Monoclinic In7GaPSb7 from first principles

This crystal was built from In7GaAsSb7 (Cm; itself made from InSb by substitution) by replacing As by P.

How was it computed?
The geometry is from PBEsol (420 eV cutoff) under symmetry constraints. Values from the machine-learned potential PET-OMat-S and r2SCAN follow a separate relaxation.

Computing times, on virtual CPUs of a shared Intel Xeon (Granite Rapids) server
Method | k-points | One run
PBEsol | 7×4×2 | 3.3 min on 4 CPUs
r2SCAN | 7×4×2 | 2.8 min on 4 CPUs
PET-OMat-S | n/a | under 1 s on 1 CPU
One run is the wall time to compute the 16-atom cell from scratch, at fixed geometry with those k-points, plus any analysis of its bands, orbitals and charges, which differs between methods.

The formation energy's elemental references include orthorhombic P.

Where are the atoms?
The crystal is monoclinic (Cm). Its primitive cell in fractional coordinates:
a, b, c = 4.517, 7.825, 14.941 Å; α, β, γ = 95.03°, 98.69°, 90°
Ga 0.992 0.9957 0.984
P 0.9108 0.9724 0.8217
In 0.5006 0.5017 0.0013
In 0.8793 0.6511 0.7587
In 0.2457 0.7474 0.4913
In 0.6201 0.8837 0.2403
In 0.3824 0.106 0.7647
In 0.7568 0.2529 0.5135
In 0.1235 0.3636 0.2469
Sb 0.4058 0.4686 0.8116
Sb 0.2864 0.0843 0.5728
Sb 0.6607 0.2197 0.3214
Sb 0.028 0.3228 0.056
Sb 0.7833 0.6044 0.5666
Sb 0.1504 0.7161 0.3008
Sb 0.5241 0.8596 0.0483

Ga has 1 P at 2.39 and 3 Sb at 2.68 to 2.71 Å.

What does the calculation predict?
Method | Formation energy (eV/atom) | Volume per atom (Å³) | Bulk modulus (GPa)
PBEsol | −0.078 | 32.50 | n/a
PET-OMat-S | −0.113 | 34.24 | 39
r2SCAN | −0.236 | 33.05 | n/a

It has no band gap in PBEsol.

What is known of its stability?
At 0 K, PET-OMat-S finds no imaginary vibration in a supercell of 64 atoms.